Crystal record: Ge3Hf2SiN8 (C2)

Ge3Hf2SiN8 was built from Ge3Si3N8 (C2; itself made from Si3N4 by substitution) by replacing 66.7% of the Si by Hf in an ordered pattern.

Structure relaxed by LDA in the program Quantum ESPRESSO. Also run on that structure: the hybrid HSE06@PBE (GPAW). Relaxed separately: the machine-learned potential PET-MAD-S 1.6+D3(BJ).

Computing times, on virtual CPUs of a shared server
Method | k-points | One run
LDA (Quantum ESPRESSO) | 6×6×6 | 3.1 min on 8 CPUs
LAK (VASP) | 6×6×6 | not given
HSE06@PBE (GPAW) | 3×3×3 | not given
PET-MAD-S 1.6+D3(BJ) | n/a | under 1 s on 1 CPU
One run is the wall time to compute the 14-atom cell from scratch, at fixed geometry with those k-points, plus any analysis of its bands, orbitals and charges, which differs between methods.

A machine-learned potential finds that this structure, once disturbed, distorts and gains at least 27 meV per atom.

data_Ge3Hf2SiN8
_symmetry_space_group_name_H-M 'C2'
_symmetry_Int_Tables_number 5
_cell_length_a 9.372
_cell_length_b 7.077
_cell_length_c 5.937
_cell_angle_alpha 90
_cell_angle_beta 128.83
_cell_angle_gamma 90
loop_
_atom_site_label
_atom_site_fract_x
_atom_site_fract_y
_atom_site_fract_z
N1 0.2153 0.7751 0.1912
N2 0.024 0.4688 0.2716
N3 0.0233 0.0376 0.2881
N4 0.2961 0.2208 0.2801
Si1 0 0.5951 0.5
Hf1 0.2487 0.4961 0.1077
Ge1 0.1612 0.2517 0.4136
Ge2 0 0.9048 0

At 0 K, PET-MAD-S 1.6+D3(BJ) finds it unstable, with imaginary vibration at the zone centre (down to 60i cm⁻¹).

Property | LDA | HSE06@PBE | PET-MAD-S 1.6+D3(BJ)
Band gap (eV) | 2.97 | 4.35 | n/a
Formation energy (eV/atom) | −0.979 | n/a | −0.877
Volume per atom (Å³) | 10.96 | n/a | 11.26

In LDA the gap is indirect; the valence edge is mainly N p.